Computed properties of CoMgF4 (Cmmm)

CoMgF4 was modelled from CoNiF4 (P2/m; itself made from NiF2 by substitution) by replacing Ni by Mg.

The geometry is from PBE (GPAW, 650 eV cutoff) under symmetry constraints. Single-point runs followed with PBEsol+U (VASP; U = 4 eV on Fe d, U = 4 eV on Co d, U = 5.3 eV on Ni d) and LAK (VASP). Values from the machine-learned potential SevenNet-0 follow a separate relaxation.

Computing times, on virtual CPUs of a shared server
Method | k-points | One run
PBE (GPAW) | 7×7×11 | 1.9 min on 6 CPUs
PBEsol+U (VASP) | 7×7×11 | not given
LAK (VASP) | 7×7×11 | not given
SevenNet-0 | n/a | under 1 s on 1 CPU
One run is the wall time to compute the 6-atom cell from scratch, at fixed geometry with those k-points, plus any analysis of its bands, orbitals and charges, which differs between methods.

Bulk CoMgF4 was computed with parallel spins. At its relaxed geometry under PBE, one antiparallel start ends within 15 meV per magnetic atom, so the true order is left open.

The crystal is orthorhombic, Cmmm (No. 65), with a = 6.674 Å, b = 6.694 Å, c = 3.159 Å. Its sites are F 4g (0.307, 0, 0), 4j (0, 0.200, 1/2); Co 2a (0, 0, 0); Mg 2c (0, 1/2, 1/2). Mg has 6 F at 2.01 to 2.04 Å; Co has 6 F at 2.05 to 2.07 Å.

Property | Method and value
Band gap (eV) | PBE gives 0.57, PBEsol+U gives 3.61, LAK gives 1.88
Formation energy (eV/atom) | PBE gives −2.597
Spin moment per atom (μB) | PBE gives 0.50, PBEsol+U gives 0.50, LAK gives 0.50
Volume per atom (Å³) | PBE gives 11.76, SevenNet-0 gives 11.76
Bulk modulus (GPa) | SevenNet-0 gives 77
Harmonic-mean hole mass (m_e) | PBEsol+U gives 5.66

In PBE the valence edge is mainly Co d; the conduction edge is mainly Co d.

At 0 K, SevenNet-0 finds no imaginary vibration in a supercell of 48 atoms.